Relaxed structures: W3MoS8

The amount of Ta in W3MoS8 was varied, by putting it in place of one W atom (site 1 of 2) in cells of 36 and 24 atoms. In each cell the atoms and the lattice relaxed.

Ta substituting for W (site 1 of 2) in W3MoS8 (P-6m2), 11.1% Ta, spin-polarized, relaxed in PBE+D3(BJ) (GPAW):
{"group": "P31m", "cell": {"a": 5.486, "c": 24.029}, "sites": [["Mo", "3c", 0, "1/3", 0.9992], ["S", "1a", 0, 0, 0.064], ["S", "1a", 0, 0, 0.4354], ["S", "1a", 0, 0, 0.566], ["S", "1a", 0, 0, 0.9343], ["S", "2b", "1/3", "2/3", 0.064], ["S", "2b", "1/3", "2/3", 0.4354], ["S", "2b", "1/3", "2/3", 0.566], ["S", "2b", "1/3", "2/3", 0.9343], ["S", "3c", 0, 0.3333, 0.1843], ["S", "3c", 0, 0.3333, 0.315], ["S", "3c", 0, 0.3388, 0.8161], ["S", "3c", 0, 0.3388, 0.6848], ["Ta", "1a", 0, 0, 0.7505], ["W", "1a", 0, 0, 0.2496], ["W", "2b", "1/3", "2/3", 0.2496], ["W", "2b", "1/3", "2/3", 0.7505], ["W", "3c", 0, 0.3333, 0.5007]]}

Ta substituting for W (site 1 of 2) in W3MoS8 (P-6m2), 16.7% Ta, spin-polarized, relaxed in PBE+D3(BJ) (GPAW):
24
Lattice="3.1708 0 0 -1.5854 2.746 0 0 0 48.2716" pbc="T T T"
Mo 1.585 0.915 0.014
S 0 1.831 1.572
S 1.585 0.915 4.473
W 0 1.831 6.042
S 1.585 0.915 7.611
S 0 1.831 10.5
W 1.585 0.915 12.068
S 0 1.831 13.637
S 1.585 0.915 16.5
Ta 0 1.831 18.113
S 1.585 0.915 19.725
S 0 1.831 22.576
Mo 1.585 0.915 24.135
S 0 1.831 25.691
S 1.585 0.915 28.576
W 0 1.831 30.145
S 1.585 0.915 31.714
S 0 1.831 34.62
W 1.585 0.915 36.189
S 0 1.831 37.758
S 1.585 0.915 40.676
W 0 1.831 42.245
S 1.585 0.915 43.815
S 0 1.831 46.727
